Relaxed structures: TiCo15Al16

A second Ti atom was put on Co sites at different distances from the first, in Ti-doped CoAl. All runs used one cell of 32 atoms, in which the atoms and the lattice relaxed.

TiCo15Al16 (Fm-3m), spin-polarized, relaxed in r2SCAN (doubtful):
{"group": "Fm-3m", "cell": {"a": 11.435}, "sites": [["Al", "32f", 0.1243, 0.1243, 0.3757], ["Al", "32f", 0.1314, 0.1314, 0.1314], ["Co", "4b", 0, 0, 0.5], ["Co", "8c", 0.25, 0.25, 0.25], ["Co", "24d", 0, 0.25, 0.25], ["Co", "24e", 0, 0, 0.2449], ["Ti", "4a", 0, 0, 0]]}

TiCo15Al16 (Fm-3m), spin-polarized, relaxed in PBEsol:
{"group": "Fm-3m", "cell": {"a": 11.394}, "sites": [["Al", "32f", 0.1239, 0.1239, 0.3761], ["Al", "32f", 0.1307, 0.1307, 0.1307], ["Co", "4b", 0, 0, 0.5], ["Co", "8c", 0.25, 0.25, 0.25], ["Co", "24d", 0, 0.25, 0.25], ["Co", "24e", 0, 0, 0.2459], ["Ti", "4a", 0, 0, 0]]}

TiCo15Al16 (Fm-3m), spin-polarized, relaxed in r2SCAN+rVV10 (doubtful):
{"group": "Fm-3m", "cell": {"a": 11.41}, "sites": [["Al", "32f", 0.1242, 0.1242, 0.3758], ["Al", "32f", 0.1313, 0.1313, 0.1313], ["Co", "4b", 0, 0, 0.5], ["Co", "8c", 0.25, 0.25, 0.25], ["Co", "24d", 0, 0.25, 0.25], ["Co", "24e", 0, 0, 0.2451], ["Ti", "4a", 0, 0, 0]]}

TiCo7Al8 (I4/mmm), close pair, relaxed in r2SCAN:
{"group": "I4/mmm", "cell": {"a": 8.092, "c": 11.593}, "sites": [["Al", "8i", 0, 0.2715, 0], ["Al", "8j", 0, 0.2453, 0.5], ["Al", "16n", 0, 0.2551, 0.2568], ["Co", "4e", 0, 0, 0.3747], ["Co", "8g", 0, 0.5, 0.1266], ["Co", "16m", 0.2479, 0.2479, 0.1249], ["Ti", "4e", 0, 0, 0.1186]]}

TiCo7Al8 (I4/mmm), close pair, relaxed in PBEsol:
{"group": "I4/mmm", "cell": {"a": 8.075, "c": 11.609}, "sites": [["Al", "8i", 0, 0.2717, 0], ["Al", "8j", 0, 0.2457, 0.5], ["Al", "16n", 0, 0.2551, 0.2569], ["Co", "4e", 0, 0, 0.3745], ["Co", "8g", 0, 0.5, 0.1269], ["Co", "16m", 0.247, 0.247, 0.1248], ["Ti", "4e", 0, 0, 0.1185]]}

TiCo7Al8 (I4/mmm), close pair, relaxed in r2SCAN+rVV10:
{"group": "I4/mmm", "cell": {"a": 8.077, "c": 11.567}, "sites": [["Al", "8i", 0, 0.2714, 0], ["Al", "8j", 0, 0.2453, 0.5], ["Al", "16n", 0, 0.2551, 0.2567], ["Co", "4e", 0, 0, 0.3747], ["Co", "8g", 0, 0.5, 0.1266], ["Co", "16m", 0.248, 0.248, 0.125], ["Ti", "4e", 0, 0, 0.1186]]}

TiCo7Al8 (Cmmm), middle pair, spin-polarized, relaxed in r2SCAN (doubtful):
{"group": "Cmmm", "cell": {"a": 8.104, "b": 11.79, "c": 4.015}, "sites": [["Al", "4j", 0, 0.1403, 0.5], ["Al", "4j", 0, 0.3778, 0.5], ["Al", "8p", 0.2405, 0.3695, 0], ["Co", "2b", 0, 0.5, 0], ["Co", "4f", 0.25, 0.25, 0.5], ["Co", "4h", 0.2429, 0, 0.5], ["Co", "4i", 0, 0.252, 0], ["Ti", "2a", 0, 0, 0]]}

TiCo7Al8 (Cmmm), middle pair, spin-polarized, relaxed in PBEsol:
{"group": "Cmmm", "cell": {"a": 8.091, "b": 11.686, "c": 4.012}, "sites": [["Al", "4j", 0, 0.1398, 0.5], ["Al", "4j", 0, 0.3783, 0.5], ["Al", "8p", 0.2395, 0.3699, 0], ["Co", "2b", 0, 0.5, 0], ["Co", "4f", 0.25, 0.25, 0.5], ["Co", "4h", 0.242, 0, 0.5], ["Co", "4i", 0, 0.2508, 0], ["Ti", "2a", 0, 0, 0]]}

TiCo7Al8 (Cmmm), middle pair, spin-polarized, relaxed in r2SCAN+rVV10 (doubtful):
{"group": "Cmmm", "cell": {"a": 8.089, "b": 11.756, "c": 4.009}, "sites": [["Al", "4j", 0, 0.1402, 0.5], ["Al", "4j", 0, 0.3779, 0.5], ["Al", "8p", 0.2404, 0.3695, 0], ["Co", "2b", 0, 0.5, 0], ["Co", "4f", 0.25, 0.25, 0.5], ["Co", "4h", 0.2431, 0, 0.5], ["Co", "4i", 0, 0.2519, 0], ["Ti", "2a", 0, 0, 0]]}

TiCo7Al8 (Fd-3m), far pair, spin-polarized, relaxed in r2SCAN (doubtful):
{"group": "Fd-3m", "origin": 2, "cell": {"a": 11.53}, "sites": [["Al", "16c", 0, 0, 0], ["Al", "16d", 0, 0, 0.5], ["Al", "32e", 0.0051, 0.0051, 0.7449], ["Co", "8b", 0.125, 0.125, 0.625], ["Co", "48f", 0.1239, 0.375, 0.375], ["Ti", "8a", 0.125, 0.125, 0.125]]}

TiCo7Al8 (Fd-3m), far pair, spin-polarized, relaxed in PBEsol:
{"group": "Fd-3m", "origin": 2, "cell": {"a": 11.492}, "sites": [["Al", "16c", 0, 0, 0], ["Al", "16d", 0, 0, 0.5], ["Al", "32e", 0.0055, 0.0055, 0.7445], ["Co", "8b", 0.125, 0.125, 0.625], ["Co", "48f", 0.1226, 0.375, 0.375], ["Ti", "8a", 0.125, 0.125, 0.125]]}

TiCo7Al8 (Fd-3m), far pair, spin-polarized, relaxed in r2SCAN+rVV10 (doubtful):
{"group": "Fd-3m", "origin": 2, "cell": {"a": 11.504}, "sites": [["Al", "16c", 0, 0, 0], ["Al", "16d", 0, 0, 0.5], ["Al", "32e", 0.0051, 0.0051, 0.7449], ["Co", "8b", 0.125, 0.125, 0.625], ["Co", "48f", 0.1239, 0.375, 0.375], ["Ti", "8a", 0.125, 0.125, 0.125]]}
